Relaxed structures: Ba3InSe4Br

In Ba3InSe4Br, one Se atom in 16 was replaced by S, Cl or Sb. All runs used one cell of 36 atoms, in which the atoms and the lattice relaxed.

Ba3InSe4Br (Fmmm), relaxed in HSE06:
{"group": "Fmmm", "cell": {"a": 12.365, "b": 12.366, "c": 15.04}, "sites": [["Ba", "8f", 0.25, 0.25, 0.25], ["Ba", "8g", 0.1521, 0, 0], ["Ba", "8h", 0, 0.1521, 0.5], ["Br", "8e", 0.25, 0.25, 0], ["In", "8i", 0, 0, 0.25], ["Se", "16m", 0, 0.1594, 0.1417], ["Se", "16n", 0.1594, 0, 0.3583]]}

S substituting for Se in Ba3InSe4Br (Fmmm), 1 in 16, relaxed in HSE06:
36
Lattice="4.3703 4.3703 -7.508 4.3524 4.3524 7.4873 8.7436 -8.7436 0" pbc="T T T"
Se 10.143 -2.972 -5.376
Se 7.323 2.951 -5.354
In 8.747 -4.368 -3.755
Ba 8.726 -0.004 -3.754
Ba 4.368 4.354 -3.754
In 4.407 0.035 -3.708
Se 10.134 -5.769 -2.132
Se 7.346 -2.981 -2.132
Se 11.716 -1.399 -2.14
S 5.691 1.32 -2.065
Se 10.117 2.957 -2.145
Se 7.329 5.746 -2.145
Ba 7.365 2.993 -0.086
Ba 7.417 -5.698 0.003
Br 4.373 -4.366 -0.006
Ba 10.066 -3.05 -0.015
Ba 5.69 -1.324 -0.02
Ba 14.438 -1.342 -0.009
Br 0.005 0.001 -0.006
Br 8.732 -0.006 -0.039
Ba 3.047 1.318 -0.02
Ba 11.773 1.322 -0.009
Br 4.366 4.36 -0.039
Ba 10.044 5.672 -0.014
Se 10.142 -5.768 2.115
Se 7.348 -2.973 2.115
Se 11.708 -1.407 2.106
Se 5.757 1.385 2.108
Se 10.123 2.979 2.129
Se 7.351 5.751 2.129
In 8.737 -4.378 3.737
In 4.369 -0.003 3.737
Ba 8.734 0 3.745
Ba 4.372 4.362 3.745
Se 10.128 -2.988 5.367
Se 7.328 2.956 5.355

S substituting for Se in Ba3InSe4Br (Fmmm), 1 in 16, relaxed in PBEsol:
36
Lattice="4.2886 4.2886 -7.4261 4.2729 4.2729 7.4079 8.5774 -8.5774 0" pbc="T T T"
Se 9.982 -2.884 -5.318
Se 7.16 2.871 -5.301
In 8.583 -4.283 -3.715
In 4.325 0.036 -3.671
Ba 8.558 0.004 -3.699
Ba 4.293 4.27 -3.699
Se 9.972 -5.688 -2.106
Se 7.178 -2.894 -2.106
Se 11.467 -1.4 -2.11
Se 9.958 2.876 -2.119
Se 7.164 5.669 -2.119
S 5.617 1.328 -2.045
Ba 7.248 2.959 -0.083
Ba 7.295 -5.572 0.002
Ba 9.856 -3.01 -0.012
Ba 5.565 -1.28 -0.018
Ba 14.149 -1.293 -0.006
Br 8.569 -0.006 -0.039
Ba 3.009 1.276 -0.018
Ba 11.573 1.282 -0.006
Br 4.283 4.281 -0.039
Ba 9.839 5.55 -0.014
Se 9.978 -5.689 2.091
Se 7.177 -2.888 2.091
Se 11.46 -1.406 2.084
Se 5.681 1.392 2.084
Se 9.956 2.893 2.1
Se 7.182 5.667 2.1
In 8.57 -4.296 3.697
In 4.289 0 3.696
Ba 8.572 0.003 3.707
Ba 4.291 4.283 3.707
Se 9.965 -2.901 5.311
Se 7.166 2.877 5.301
Br 8.562 -0.01 7.397
Br 4.279 4.273 7.397

S substituting for Se in Ba3InSe4Br (Fmmm), 1 in 16, relaxed in r2SCAN:
36
Lattice="4.3711 4.3711 -7.5213 4.3544 4.3544 7.502 8.7436 -8.7436 0" pbc="T T T"
Se 10.147 -2.968 -5.382
Se 7.322 2.95 -5.361
In 8.747 -4.368 -3.762
Ba 8.72 0.001 -3.755
Ba 4.373 4.348 -3.755
In 4.407 0.036 -3.718
Se 10.125 2.956 -2.152
Se 7.328 5.753 -2.152
Se 10.139 -5.774 -2.139
Se 7.342 -2.976 -2.139
Se 11.713 -1.402 -2.146
S 5.704 1.332 -2.083
Ba 7.373 3.001 -0.081
Ba 7.42 -5.695 0.004
Br 4.372 -4.366 -0.005
Ba 10.063 -3.052 -0.014
Ba 5.688 -1.321 -0.019
Ba 14.436 -1.336 -0.008
Br 0.006 0.001 -0.005
Br 8.733 -0.005 -0.037
Ba 3.051 1.316 -0.019
Ba 11.779 1.321 -0.008
Br 4.367 4.361 -0.037
Ba 10.044 5.672 -0.014
Se 10.147 -5.772 2.124
Se 7.344 -2.968 2.124
Se 11.705 -1.41 2.116
Se 5.763 1.391 2.116
Se 10.127 2.975 2.135
Se 7.347 5.755 2.135
In 8.737 -4.378 3.745
In 4.37 -0.002 3.745
Ba 8.736 -0.002 3.752
Ba 4.37 4.364 3.752
Se 10.133 -2.983 5.373
Se 7.329 2.957 5.363

Cl substituting for Se in Ba3InSe4Br (Fmmm), 1 in 16, spin-polarized, relaxed in HSE06:
36
Lattice="4.3162 4.3162 -7.5087 4.4391 4.4391 7.6498 8.8038 -8.8038 0" pbc="T T T"
Br 13.114 -4.483 -7.362
Br 8.723 -0.091 -7.362
Se 10.108 -3.098 -5.37
Se 7.291 2.889 -5.164
In 4.441 0.039 -3.866
Ba 12.962 -4.242 -3.805
Ba 8.964 -0.244 -3.805
In 8.755 4.353 -3.65
Se 10.14 -5.861 -2.138
Se 7.345 -3.066 -2.138
Se 11.77 -1.435 -2.144
Se 10.263 3.082 -2.022
Se 7.484 5.861 -2.022
Cl 5.716 1.314 -1.561
Br 13.142 -4.44 -0.23
Br 8.766 -0.064 -0.23
Ba 7.45 -5.756 -0.009
Ba 10.124 -3.081 0.022
Ba 5.738 -1.375 0.1
Ba 14.484 -1.399 0.057
Ba 3.027 1.336 0.1
Ba 11.807 1.279 0.057
Ba 7.477 3.075 0.071
Ba 10.124 5.722 0.206
Se 10.183 -5.784 2.164
Se 7.422 -3.022 2.164
Se 11.769 -1.437 2.168
Se 5.81 1.408 2.198
Se 10.056 2.781 2.152
Se 7.183 5.654 2.152
In 8.902 -4.303 3.809
In 13.112 -0.094 3.876
Ba 8.75 0.185 3.934
Ba 4.587 4.349 3.934
Se 10.25 -2.955 5.496
Se 7.505 3.103 5.601

Cl substituting for Se in Ba3InSe4Br (Fmmm), 1 in 16, spin-polarized, relaxed in PBEsol:
36
Lattice="4.2432 4.2432 -7.4507 4.3192 4.3192 7.5391 8.6119 -8.6119 0" pbc="T T T"
Br 12.844 -4.361 -7.368
Br 8.557 -0.074 -7.368
Se 9.938 -2.98 -5.351
Se 7.092 2.786 -5.169
Ba 12.731 -4.234 -3.809
Ba 8.684 -0.187 -3.809
In 4.39 0.084 -3.799
In 8.553 4.247 -3.659
Se 9.987 -5.734 -2.117
Se 7.184 -2.931 -2.117
Se 11.474 -1.444 -2.131
Se 10.018 2.918 -2.053
Se 7.224 5.712 -2.053
Cl 5.639 1.333 -1.592
Br 12.87 -4.347 -0.097
Br 8.571 -0.047 -0.097
Ba 7.313 -5.605 -0.011
Ba 9.887 -3.031 0.013
Ba 14.146 -1.339 0.016
Ba 11.579 1.228 0.016
Ba 5.583 -1.335 0.074
Ba 2.971 1.277 0.074
Ba 7.341 3.036 0.091
Ba 9.881 5.576 0.092
Se 9.991 -5.698 2.135
Se 7.22 -2.927 2.135
Se 11.478 -1.44 2.144
Se 9.943 2.757 2.116
Se 7.063 5.637 2.116
Se 5.687 1.381 2.15
In 8.667 -4.251 3.764
In 12.846 -0.072 3.804
Ba 8.583 0.094 3.794
Ba 4.4 4.277 3.794
Se 10.046 -2.872 5.395
Se 7.292 2.986 5.475

Cl substituting for Se in Ba3InSe4Br (Fmmm), 1 in 16, spin-polarized, relaxed in r2SCAN:
36
Lattice="4.3186 4.3186 -7.5376 4.4165 4.4165 7.6504 8.7775 -8.7775 0" pbc="T T T"
Br 13.09 -4.454 -7.441
Br 8.713 -0.076 -7.441
Se 10.104 -3.062 -5.396
Se 7.259 2.87 -5.205
In 4.451 0.062 -3.868
Ba 12.973 -4.29 -3.822
Ba 8.876 -0.193 -3.822
In 8.724 4.335 -3.684
Se 11.728 -1.439 -2.155
Se 10.14 -5.83 -2.15
Se 7.337 -3.026 -2.15
Se 10.206 3.02 -2.066
Se 7.409 5.817 -2.066
Cl 5.738 1.349 -1.595
Br 13.114 -4.427 -0.144
Br 8.74 -0.052 -0.144
Ba 7.435 -5.731 -0.012
Ba 10.094 -3.072 0.02
Ba 14.443 -1.377 0.036
Ba 11.789 1.276 0.036
Ba 5.713 -1.367 0.082
Ba 3.022 1.325 0.082
Ba 7.469 3.08 0.096
Ba 10.095 5.707 0.136
Se 10.165 -5.778 2.173
Se 7.388 -3.002 2.173
Se 11.732 -1.435 2.183
Se 5.784 1.395 2.2
Se 10.085 2.805 2.155
Se 7.193 5.697 2.155
In 8.849 -4.318 3.814
In 13.097 -0.07 3.865
Ba 8.748 0.123 3.878
Ba 4.512 4.359 3.878
Se 10.22 -2.946 5.474
Se 7.473 3.084 5.567

Sb substituting for Se in Ba3InSe4Br (Fmmm), 1 in 16, spin-polarized, relaxed in HSE06:
36
Lattice="4.3333 4.3333 -7.4584 4.4674 4.4674 7.6132 8.8169 -8.8169 0" pbc="T T T"
Br 13.147 -4.48 -7.296
Br 8.746 -0.078 -7.296
Se 10.122 -3.104 -5.341
Se 7.324 2.915 -5.158
Ba 13.01 -4.297 -3.718
Ba 8.928 -0.215 -3.718
In 8.773 4.365 -3.6
Sb 6.042 1.633 -2.435
Se 10.168 -5.837 -2.091
Se 7.389 -3.057 -2.091
Se 11.796 -1.429 -2.049
Se 10.311 3.111 -1.992
Se 7.519 5.903 -1.992
Ba 7.457 -5.768 0.006
Ba 5.774 -1.39 0.046
Ba 3.019 1.366 0.046
Br 13.176 -4.414 0.055
Ba 10.142 -3.083 0.079
Ba 14.547 -1.377 0.11
Br 8.811 -0.05 0.055
Ba 11.849 1.321 0.11
Ba 7.515 3.107 0.154
Ba 10.163 5.755 0.19
Se 5.766 1.357 2.104
Se 10.208 -5.793 2.183
Se 7.432 -3.018 2.183
Se 11.81 -1.416 2.225
Se 10.095 2.866 2.203
Se 7.274 5.686 2.203
In 8.887 -4.339 3.822
Ba 8.796 0.063 3.777
Ba 4.471 4.388 3.777
In 8.851 4.442 3.827
In 13.181 -0.044 3.889
Se 10.26 -2.966 5.482
Se 7.51 3.101 5.577

Sb substituting for Se in Ba3InSe4Br (Fmmm), 1 in 16, spin-polarized, relaxed in PBEsol:
36
Lattice="4.2561 4.2561 -7.3868 4.3687 4.3687 7.5178 8.6462 -8.6462 0" pbc="T T T"
Br 12.903 -4.385 -7.259
Br 8.584 -0.066 -7.259
Se 9.953 -3.016 -5.31
Se 7.127 2.804 -5.091
Ba 12.777 -4.231 -3.713
Ba 8.738 -0.192 -3.713
In 4.313 -0.01 -3.723
In 8.593 4.27 -3.568
Sb 5.96 1.637 -2.375
Se 10.006 -5.747 -2.075
Se 7.222 -2.963 -2.075
Se 11.544 -1.426 -2.038
Se 10.11 2.982 -1.983
Se 7.305 5.786 -1.983
Ba 7.334 -5.635 0.006
Ba 5.643 -1.339 0.024
Ba 2.984 1.32 0.024
Br 12.929 -4.334 0.079
Ba 9.928 -3.041 0.056
Ba 14.239 -1.334 0.092
Br 8.636 -0.041 0.079
Ba 11.635 1.27 0.092
Ba 7.387 3.064 0.177
Ba 9.938 5.614 0.154
Se 10.038 -5.714 2.143
Se 7.256 -2.931 2.143
Se 5.664 1.34 2.082
Se 11.542 -1.428 2.184
Se 9.968 2.815 2.177
Se 7.138 5.644 2.177
Ba 8.635 0.037 3.731
Ba 4.36 4.312 3.731
In 8.709 -4.261 3.767
In 12.92 -0.049 3.824
Se 10.09 -2.88 5.405
Se 7.304 2.98 5.473

Sb substituting for Se in Ba3InSe4Br (Fmmm), 1 in 16, spin-polarized, relaxed in r2SCAN:
36
Lattice="4.3385 4.3385 -7.4772 4.4592 4.4592 7.6168 8.8148 -8.8148 0" pbc="T T T"
Br 13.151 -4.473 -7.356
Br 8.749 -0.071 -7.356
Se 10.131 -3.091 -5.357
Se 7.319 2.911 -5.182
Ba 13.026 -4.306 -3.736
Ba 8.916 -0.196 -3.736
In 8.77 4.363 -3.619
Sb 6.029 1.621 -2.406
Se 10.176 -5.835 -2.104
Se 7.387 -3.046 -2.104
Se 11.792 -1.431 -2.062
Se 10.291 3.078 -2.015
Se 7.485 5.884 -2.015
Ba 7.46 -5.762 0.003
Ba 5.769 -1.383 0.039
Ba 3.025 1.362 0.039
Br 13.176 -4.411 0.071
Ba 10.138 -3.084 0.072
Ba 14.538 -1.372 0.098
Br 8.811 -0.046 0.071
Ba 11.851 1.316 0.098
Ba 7.519 3.111 0.164
Ba 10.153 5.745 0.168
Se 5.769 1.361 2.118
Se 10.205 -5.803 2.183
Se 7.419 -3.017 2.183
Se 11.802 -1.42 2.224
Se 10.124 2.882 2.204
Se 7.29 5.716 2.204
In 8.876 -4.347 3.82
Ba 8.806 0.052 3.795
Ba 4.46 4.398 3.795
In 8.844 4.437 3.829
In 13.182 -0.04 3.88
Se 10.258 -2.964 5.471
Se 7.482 3.075 5.551
